Relaxed structures: Ca4P2O

In strained Ca4P2O, one O atom in 5 was replaced by N or F. All runs used one cell of 35 atoms, in which the atoms and the lattice normal to the strained plane relaxed.

Ca4P2O (Fmmm), under +1.5% of biaxial strain in the (110) plane (on the ordered crystal's own axes), relaxed in LDA (Quantum ESPRESSO):
{"group": "Fmmm", "cell": {"a": 6.161, "b": 6.33, "c": 14.95}, "sites": [["Ca", "8e", 0.25, 0.25, 0], ["Ca", "8i", 0, 0, 0.1727], ["O", "4a", 0, 0, 0], ["P", "8i", 0, 0, 0.364]]}

Ca4P2O (Fmmm), under +1.5% of biaxial strain in the (110) plane (on the ordered crystal's own axes), relaxed in PBE (CP2K):
{"group": "Fmmm", "cell": {"a": 6.33, "b": 6.425, "c": 14.95}, "sites": [["Ca", "8e", 0.25, 0.25, 0], ["Ca", "8i", 0, 0, 0.1742], ["O", "4a", 0, 0, 0], ["P", "8i", 0, 0, 0.364]]}

N substituting for O in Ca4P2O (Fmmm), under +1.5% of biaxial strain in the (110) plane (on the ordered crystal's own axes), 1 in 5, relaxed in LDA (Quantum ESPRESSO):
{"group": "C2/m", "cell": {"a": 13.911, "b": 14.95, "c": 9.815, "beta": 134.12}, "sites": [["Ca", "2c", 0, 0, 0.5], ["Ca", "2d", 0, 0.5, 0.5], ["Ca", "4g", 0, 0.1655, 0], ["Ca", "4i", 0.0996, 0, 0.3006], ["Ca", "4i", 0.1007, 0.5, 0.3002], ["Ca", "4i", 0.1995, 0.5, 0.0986], ["Ca", "4i", 0.2008, 0, 0.1011], ["Ca", "8j", 0.0979, 0.3276, 0.7987], ["Ca", "8j", 0.2016, 0.1723, 0.6034], ["N", "2a", 0, 0, 0], ["O", "4i", 0.0978, 0.5, 0.7986], ["O", "4i", 0.2009, 0, 0.6031], ["P", "4g", 0, 0.3633, 0], ["P", "8j", 0.1018, 0.1364, 0.7986], ["P", "8j", 0.1964, 0.3636, 0.5945]]}

N substituting for O in Ca4P2O (Fmmm), under +1.5% of biaxial strain in the (110) plane (on the ordered crystal's own axes), 1 in 5, relaxed in PBE (CP2K):
{"group": "C2/m", "cell": {"a": 14.214, "b": 14.95, "c": 10.03, "beta": 134.16}, "sites": [["Ca", "2c", 0, 0, 0.5], ["Ca", "2d", 0, 0.5, 0.5], ["Ca", "4g", 0, 0.1678, 0], ["Ca", "4i", 0.0995, 0, 0.2998], ["Ca", "4i", 0.1006, 0.5, 0.3002], ["Ca", "4i", 0.1996, 0.5, 0.0988], ["Ca", "4i", 0.2003, 0, 0.1007], ["Ca", "8j", 0.0977, 0.3261, 0.7985], ["Ca", "8j", 0.2015, 0.1738, 0.6034], ["N", "2a", 0, 0, 0], ["O", "4i", 0.0982, 0.5, 0.7989], ["O", "4i", 0.2008, 0, 0.6026], ["P", "4g", 0, 0.3631, 0], ["P", "8j", 0.102, 0.1362, 0.7986], ["P", "8j", 0.1962, 0.3637, 0.5941]]}

F substituting for O in Ca4P2O (Fmmm), under +1.5% of biaxial strain in the (110) plane (on the ordered crystal's own axes), 1 in 5, relaxed in LDA (Quantum ESPRESSO):
{"group": "C2/m", "cell": {"a": 13.861, "b": 14.95, "c": 9.773, "beta": 133.93}, "sites": [["Ca", "2c", 0, 0, 0.5], ["Ca", "2d", 0, 0.5, 0.5], ["Ca", "4g", 0, 0.1832, 0], ["Ca", "4i", 0.0992, 0.5, 0.299], ["Ca", "4i", 0.1031, 0, 0.3066], ["Ca", "4i", 0.2, 0.5, 0.1007], ["Ca", "4i", 0.2039, 0, 0.1017], ["Ca", "8j", 0.1015, 0.3265, 0.8008], ["Ca", "8j", 0.1984, 0.1736, 0.5974], ["F", "2a", 0, 0, 0], ["O", "4i", 0.1005, 0.5, 0.8002], ["O", "4i", 0.1997, 0, 0.5993], ["P", "4g", 0, 0.367, 0], ["P", "8j", 0.0979, 0.1349, 0.802], ["P", "8j", 0.2041, 0.365, 0.6061]]}

F substituting for O in Ca4P2O (Fmmm), under +1.5% of biaxial strain in the (110) plane (on the ordered crystal's own axes), 1 in 5, relaxed in PBE (CP2K):
{"group": "C2/m", "cell": {"a": 14.206, "b": 14.95, "c": 10.027, "beta": 134.27}, "sites": [["Ca", "2c", 0, 0, 0.5], ["Ca", "2d", 0, 0.5, 0.5], ["Ca", "4g", 0, 0.1836, 0], ["Ca", "4i", 0.0993, 0.5, 0.2991], ["Ca", "4i", 0.1032, 0, 0.3073], ["Ca", "4i", 0.1999, 0.5, 0.1006], ["Ca", "4i", 0.2044, 0, 0.1018], ["Ca", "8j", 0.1017, 0.3252, 0.8008], ["Ca", "8j", 0.1987, 0.1749, 0.5973], ["F", "2a", 0, 0, 0], ["O", "4i", 0.1001, 0.5, 0.7998], ["O", "4i", 0.1998, 0, 0.5997], ["P", "4g", 0, 0.3671, 0], ["P", "8j", 0.0977, 0.1349, 0.8022], ["P", "8j", 0.2044, 0.365, 0.6066]]}
